Computed properties of TiRhCuAl (P4mm)

This crystal was modelled from TiCoCuAl (P4mm; itself made from TiCu by substitution) by replacing Co by Rh.

How was it computed?
Structure relaxed by PBEsol in a DFT program. Relaxed separately: the machine-learned potential SevenNet-0.

Computing times, on virtual CPUs of a shared Intel Xeon (Granite Rapids) server
Method | k-points | One run
PBEsol | 14×14×6 | 73 s on 1 CPU
r2SCAN | 14×14×6 | 68 s on 1 CPU
SevenNet-0 | n/a | under 1 s on 1 CPU
One run is the wall time to compute the 4-atom cell from scratch, at fixed geometry with those k-points, plus any analysis of its bands, orbitals and charges, which differs between methods.

The plasma energy is the unscreened one, from the bands' slopes on the Fermi surface, which was sampled on a fine grid of its own, and not on the k-mesh. It is not the plasmon's energy, which is shifted by transitions between bands. Among metals that have been measured, Drude fits to optical data mostly come within 10% of such values for simple and noble metals. They are up to about 40% lower for transition metals and their compounds, and lower still for strongly correlated ones. The mean over directions is a root mean square. The product ρλ of resistivity and mean free path follows from the Fermi surface alone, which was sampled on a fine grid of its own, and not on the k-mesh. It assumes one mean free path λ for all electrons, and gives neither ρ nor λ by itself. The smaller it is, the less resistivity a thin film's or wire's surfaces add. As a guide to real films it is rough: among metals that have been measured, fits to resistivity against thickness match it for some, and are larger for most, at times tenfold. The mean over directions is a harmonic one.

What does the calculation predict?
Property | PBEsol | SevenNet-0
Formation energy (eV/atom) | −0.567 | −0.628
Volume per atom (Å³) | 13.64 | 14.04
Drude plasma energy (mean over directions), in eV | 4.37 | n/a
Resistivity times mean free path, ρλ (mean over directions), in 10⁻¹⁶ Ω m² | 10.6 | n/a

It has no band gap in PBEsol.

What is known of its stability?
At 0 K, SevenNet-0 finds it unstable, with imaginary vibration in a supercell of 16 atoms (down to 53i cm⁻¹).

Where are the atoms?
The crystal is tetragonal (P4mm). Its primitive cell in extended XYZ format, in Å:
4
Lattice="2.9105 0 0 0 2.9105 0 0 0 6.4414" pbc="T T T"
Al 0 0 3.202
Ti 0 0 6.416
Rh 1.455 1.455 4.767
Cu 1.455 1.455 1.719